Tetragonal Rh2ZnSi from first principles

Rh2ZnSi was built from Rh2ZnAl (P4/mmm) by replacing Al by Si.

Our DFT code relaxed the cell in r2SCAN, with our DFT code's soft PAW datasets, plane waves to 500 eV, Gaussian smearing of 0.1 eV. A copy was also relaxed with the hybrid HSE06 (our DFT code).

Computing times, on virtual CPUs of a shared AMD EPYC server
Method | k-points | One run
r2SCAN (our DFT code) | 12×12×6 | 28 s on 1 CPU
SCAN (VASP) | 12×12×6 | not given
MS-PBEl (VASP) | 12×12×6 | not given
HSE06 (our DFT code) | 10×10×5 | 37 s on 2 CPUs
PBEsol+DMFT (w2dynamics) | 20×20×10 | not given
One run is the wall time to compute the 4-atom cell from scratch, at fixed geometry with those k-points, plus any analysis of its bands, orbitals and charges, which differs between methods. DMFT's k-points and times are for primitive cells, which can have fewer atoms, and one run covers its bands and all the iterations of its loop.

The plasma energy is the unscreened one, from the bands' slopes on the Fermi surface, which was sampled on a fine grid of its own, and not on the k-mesh. It is not the plasmon's energy, which is shifted by transitions between bands. Among metals that have been measured, Drude fits to optical data mostly come within 10% of such values for simple and noble metals. They are up to about 40% lower for transition metals and their compounds, and lower still for strongly correlated ones. The mean over directions is a root mean square. The product ρλ of resistivity and mean free path follows from the Fermi surface alone, which was sampled on a fine grid of its own, and not on the k-mesh. It assumes one mean free path λ for all electrons, and gives neither ρ nor λ by itself. The smaller it is, the less resistivity a thin film's or wire's surfaces add. As a guide to real films it is rough: among metals that have been measured, fits to resistivity against thickness match it for some, and are larger for most, at times tenfold. The mean over directions is a harmonic one, and can be far from the value in any one direction: here the values in the basal plane and along c differ by a factor of up to 2.0. HSE06 tends to make a metal's bands too wide and its moments too large, so a GGA is often nearer to measurement.

The crystal is tetragonal (P4/mmm). Its primitive cell in extended XYZ format, in Å:
4
Lattice="2.8729 0 0 0 2.8729 0 0 0 6.2814" pbc="T T T"
Si 1.436 1.436 3.141
Zn 1.436 1.436 0
Rh 0 0 1.73
Rh 0 0 4.551

Method | Formation energy (eV/atom) | Volume per atom (Å³) | Drude plasma energy (mean over directions), in eV | Resistivity times mean free path, ρλ (mean over directions), in 10⁻¹⁶ Ω m²
r2SCAN | −0.716 | 12.96 | 5.25 | 13.6
HSE06 | −0.888 | 12.97 | n/a | n/a

It has no band gap in r2SCAN, and the states at the Fermi level are mainly Rh d. It has none in HSE06 either. Dynamical mean-field theory (PBEsol+DMFT in w2dynamics; U = 4.5 eV and J = 0.67 eV on Rh d) describes the paramagnet at 600 K. Such results depend on U and J. The paramagnet is a Fermi liquid. It has a mass enhancement of 1.1 and no large unscreened d moment.

At 0 K, PBEsol in our DFT code finds an imaginary vibration in a supercell of 128 atoms, which may only come from too few k-points, though PBEsol in the program VASP finds no imaginary vibration at the zone centre.